Relaxed structures: BiFe2AlO6

One point defect at a time was put into BiFe2AlO6: Al vacancy; Bi vacancy; Li interstitial. The perfect cell has 40 atoms. Its lattice was held, and the atoms relaxed.

A neutral Bi vacancy in BiFe2AlO6 (R3), 40-atom cell, spin-polarized, relaxed in PBE:
{"group": "R3", "cell": {"a": 10.509, "c": 14.142}, "sites": [["Al", "3a", 0, 0, 0.4864], ["Al", "9b", 0.0035, 0.5071, 0.4803], ["Bi", "9b", 0.1714, 0.8275, 0.3316], ["Fe", "3a", 0, 0, 0.2618], ["Fe", "3a", 0, 0, 0.8118], ["Fe", "9b", 0.0098, 0.5023, 0.7771], ["Fe", "9b", 0.1799, 0.8148, 0.6078], ["O", "9b", 0.0001, 0.6665, 0.8791], ["O", "9b", 0.0013, 0.1702, 0.2052], ["O", "9b", 0.0063, 0.1727, 0.5538], ["O", "9b", 0.0126, 0.1633, 0.8807], ["O", "9b", 0.0235, 0.8665, 0.7407], ["O", "9b", 0.0479, 0.3552, 0.7199], ["O", "9b", 0.1228, 0.6834, 0.7198], ["O", "9b", 0.1585, 0.1109, 0.3929]]}

A neutral Li interstitial in BiFe2AlO6 (R3), 40-atom cell, spin-polarized, relaxed in PBE:
{"group": "R3", "cell": {"a": 10.509, "c": 14.142}, "sites": [["Al", "3a", 0, 0, 0.9716], ["Al", "9b", 0.004, 0.5053, 0.9797], ["Bi", "3a", 0, 0, 0.5149], ["Bi", "9b", 0.0051, 0.5079, 0.5046], ["Fe", "3a", 0, 0, 0.3108], ["Fe", "3a", 0, 0, 0.7652], ["Fe", "9b", 0.0023, 0.4976, 0.2871], ["Fe", "9b", 0.1662, 0.3353, 0.1055], ["Li", "3a", 0, 0, 0.1436], ["O", "9b", 0.0003, 0.6648, 0.3769], ["O", "9b", 0.0063, 0.1706, 0.3837], ["O", "9b", 0.0341, 0.8639, 0.2285], ["O", "9b", 0.0429, 0.3561, 0.2241], ["O", "9b", 0.1307, 0.6815, 0.2205], ["O", "9b", 0.1563, 0.1142, 0.8872], ["O", "9b", 0.1583, 0.0004, 0.0494], ["O", "9b", 0.1669, 0.4992, 0.3724]]}
